Relaxed structures: MoPdGe

Biaxial strain was applied to MoPdGe in the (10-10) plane. Positive strain is tensile. The atoms and the rest of the lattice relaxed, so that the only stress is the imposed one.

MoPdGe (P-62m), -3% biaxial strain in the (10-10) plane, relaxed in PBE (Quantum ESPRESSO):
{"group": "Amm2", "cell": {"a": 3.815, "b": 11.466, "c": 6.199}, "sites": [["Ge", "2a", 0, 0, 0], ["Ge", "4e", 0.5, 0.1678, 0.5036], ["Mo", "2a", 0, 0, 0.4151], ["Mo", "4d", 0, 0.2054, 0.7914], ["Pd", "2b", 0.5, 0, 0.7439], ["Pd", "4e", 0.5, 0.1279, 0.1256]]}

MoPdGe (P-62m), -1.5% biaxial strain in the (10-10) plane, relaxed in PBE (Quantum ESPRESSO):
{"group": "Amm2", "cell": {"a": 3.874, "b": 11.257, "c": 6.295}, "sites": [["Ge", "2a", 0, 0, 0.9996], ["Ge", "4e", 0.5, 0.1675, 0.502], ["Mo", "2a", 0, 0, 0.4149], ["Mo", "4d", 0, 0.2064, 0.7918], ["Pd", "2b", 0.5, 0, 0.7445], ["Pd", "4e", 0.5, 0.1273, 0.1267]]}

MoPdGe (P-62m), +1.5% biaxial strain in the (10-10) plane, relaxed in PBE (Quantum ESPRESSO):
{"group": "Amm2", "cell": {"a": 3.992, "b": 10.895, "c": 6.487}, "sites": [["Ge", "2a", 0, 0, 0.0002], ["Ge", "4e", 0.5, 0.1655, 0.4977], ["Mo", "2a", 0, 0, 0.4138], ["Mo", "4d", 0, 0.2095, 0.7948], ["Pd", "2b", 0.5, 0, 0.7465], ["Pd", "4e", 0.5, 0.1273, 0.1272]]}

MoPdGe (P-62m), +3% biaxial strain in the (10-10) plane, relaxed in PBE (Quantum ESPRESSO):
{"group": "Amm2", "cell": {"a": 4.051, "b": 10.731, "c": 6.583}, "sites": [["Ge", "2a", 0, 0, 0.0007], ["Ge", "4e", 0.5, 0.164, 0.4948], ["Mo", "2a", 0, 0, 0.4125], ["Mo", "4d", 0, 0.212, 0.7982], ["Pd", "2b", 0.5, 0, 0.7474], ["Pd", "4e", 0.5, 0.1276, 0.1267]]}

MoPdGe (P-62m), +3% biaxial strain in the (10-10) plane, other dimensions held, relaxed in PBE (Quantum ESPRESSO):
{"group": "Amm2", "cell": {"a": 4.051, "b": 11.07, "c": 6.583}, "sites": [["Ge", "2a", 0, 0, 0.9992], ["Ge", "4e", 0.5, 0.1657, 0.4977], ["Mo", "2a", 0, 0, 0.411], ["Mo", "4d", 0, 0.2105, 0.7975], ["Pd", "2b", 0.5, 0, 0.7448], ["Pd", "4e", 0.5, 0.1276, 0.1273]]}
